Relaxed structures: Ag3Co3Sn2

In Ag3Co3Sn2, the spins of the Co atoms were started parallel, alternating in sign from one plane of Co to the next, or absent. The atoms, the lattice and the sizes of the moments relaxed in each state.

Ag3Co3Sn2 (R3m), spins ferromagnetic, relaxed in PBE (VASP):
{"group": "R3m", "cell": {"a": 4.449, "c": 22.212}, "sites": [["Ag", "3a", 0, 0, 0.2479], ["Ag", "3a", 0, 0, 0.3763], ["Ag", "3a", 0, 0, 0.753], ["Co", "3a", 0, 0, 0.1262], ["Co", "3a", 0, 0, 0.6271], ["Co", "3a", 0, 0, 0.8722], ["Sn", "3a", 0, 0, 0.5069], ["Sn", "3a", 0, 0, 0.9905]]}

Ag3Co3Sn2 (started in R3m), spins alternating (10-10) planes, relaxed in PBE (VASP):
{"group": "Cm", "cell": {"a": 7.703, "b": 4.455, "c": 7.832, "beta": 109.05}, "sites": [["Ag", "2a", 0.2473, 0, 0.7435], ["Ag", "2a", 0.2534, 0.5, 0.2594], ["Ag", "2a", 0.3762, 0, 0.1286], ["Co", "2a", 0.1267, 0.5, 0.8811], ["Co", "2a", 0.1275, 0, 0.3789], ["Co", "2a", 0.3717, 0.5, 0.6171], ["Sn", "2a", 0.0065, 0.5, 0.5203], ["Sn", "2a", 0.4905, 0.5, 0.971]]}

Ag3Co3Sn2 (R3m), no spin, relaxed in PBE (VASP):
{"group": "R3m", "cell": {"a": 4.43, "c": 22.161}, "sites": [["Ag", "3a", 0, 0, 0.2482], ["Ag", "3a", 0, 0, 0.376], ["Ag", "3a", 0, 0, 0.753], ["Co", "3a", 0, 0, 0.1282], ["Co", "3a", 0, 0, 0.6266], ["Co", "3a", 0, 0, 0.8718], ["Sn", "3a", 0, 0, 0.5058], ["Sn", "3a", 0, 0, 0.9903]]}
